Computed properties of In2AlPSb2 (C2/m)

This crystal was built from In2GaPSb2 (C2/m; itself made from InSb by substitution) by replacing Ga by Al.

The geometry is from PBE (VASP, 520 eV cutoff) under symmetry constraints. Values from the machine-learned potential PET-MAD-S 1.6 follow a separate relaxation.

Computing times, on virtual CPUs of a shared server
Method | k-points | One run
PBE (VASP) | 7×7×2 | 5.5 min on 2 CPUs
SCAN (VASP) | 7×7×2 | 14 min on 4 CPUs
PET-MAD-S 1.6 | n/a | under 1 s on 1 CPU
One run is the wall time to compute the 12-atom cell from scratch, at fixed geometry with those k-points, plus any analysis of its bands, orbitals and charges, which differs between methods.

A machine-learned potential finds that this structure, once disturbed, distorts and gains at least 46 meV per atom. The density of states is a broadened average over interpolated bands, and can be 20% or more from the value at the Fermi level itself. The formation energy's elemental references include orthorhombic P.

The crystal is monoclinic (C2/m). Its primitive cell in fractional coordinates:
a, b, c = 4.252, 4.252, 17.774 Å; α, β, γ = 91.74°, 91.74°, 87.43°
P 0.9587 0.9587 0.9396
P 0.0413 0.0413 0.0604
Al 0.5686 0.5686 0.9319
Al 0.4314 0.4314 0.0681
In 0.8954 0.8954 0.2046
In 0.1046 0.1046 0.7954
In 0.5077 0.5077 0.394
In 0.4923 0.4923 0.606
Sb 0.4044 0.4044 0.2274
Sb 0.5956 0.5956 0.7726
Sb 0.0061 0.0061 0.4196
Sb 0.9939 0.9939 0.5804

Formation energy (eV/atom): PBE gives 0.029, PET-MAD-S 1.6 gives −0.004
Volume per atom (Å³): PBE gives 26.73, PET-MAD-S 1.6 gives 25.92
Density of states within 0.4 eV of E_F (states/eV per atom): PBE gives 0.32

It has no band gap in PBE.

At 0 K, PET-MAD-S 1.6 finds it unstable, with imaginary vibration at the zone centre (down to 203i cm⁻¹). In PBE it is unstable against its elements.